Mn2Li5Ga (Pbam)

This crystal was derived from Mn2Zn5Ga (Pbam) by replacing Zn by Ag, then replacing Ag by Li.

The DFT code relaxed the cell in PBEsol, with the DFT code's soft PAW datasets, plane waves to 420 eV, Gaussian smearing of 0.1 eV. A copy was also relaxed with the machine-learned potential PET-OMat-S and r2SCAN.

Computing times, on virtual CPUs of a shared AMD EPYC server
Method | k-points | One run
PBEsol | 5×3×8 | 87 s on 1 CPU
r2SCAN | 5×3×8 | 63 s on 2 CPUs
PET-OMat-S | n/a | under 1 s on 1 CPU
PBEsol+DMFT (w2dynamics) | 8×6×4 | not given
One run is the wall time to compute the 16-atom cell from scratch, at fixed geometry with those k-points, plus any analysis of its bands, orbitals and charges, which differs between methods. DMFT's k-points and times are for primitive cells, which can have fewer atoms, and one run covers its bands and all the iterations of its loop.

The formation energy's elemental references include antiferromagnetic fcc Mn. The density of states is a broadened average over interpolated bands, and can be 20% or more from the value at the Fermi level itself. Bulk Mn2Li5Ga was computed with one antiparallel order, which can lower its symmetry. At its relaxed geometry under PBEsol, the parallel order ends about 85 meV per magnetic atom higher, and no other order was tried.

data_Mn2Li5Ga
_symmetry_space_group_name_H-M 'Pbam'
_symmetry_Int_Tables_number 55
_cell_length_a 5.468
_cell_length_b 10.448
_cell_length_c 4.287
_cell_angle_alpha 90
_cell_angle_beta 90
_cell_angle_gamma 90
loop_
_atom_site_label
_atom_site_fract_x
_atom_site_fract_y
_atom_site_fract_z
Mn1 0.1429 0.3944 0
Li1 0 0 0.5
Li2 0.1578 0.1285 0
Li3 0.3694 0.2471 0.5
Ga1 0 0.5 0.5

Property | PBEsol | PET-OMat-S | r2SCAN
Formation energy (eV/atom) | 0.189 | 0.103 | 0.001
Volume per atom (Å³) | 15.31 | 16.19 | 16.61
Bulk modulus (GPa) | 31 | 27 | n/a
Density of states within 0.4 eV of E_F (states/eV per atom) | 0.61 | n/a | 0.44

It has no band gap in PBEsol. The hybrid HSE06 in a DFT program has no result, as it relaxes the crystal to another structure. Dynamical mean-field theory (PBEsol+DMFT in w2dynamics; U = 6 eV and J = 0.76 eV on Mn d) describes the paramagnet at 600 K. Such results depend on U and J. The paramagnet is a metal whose carriers scatter strongly off the large moments of Mn, so no mass enhancement is given. It has unscreened d moments of up to 3.6 μB.

At 0 K, PBEsol finds no imaginary vibration at the zone centre, though PET-OMat-S finds a vibration that is very soft or unstable. In PBEsol it is unstable against its elements.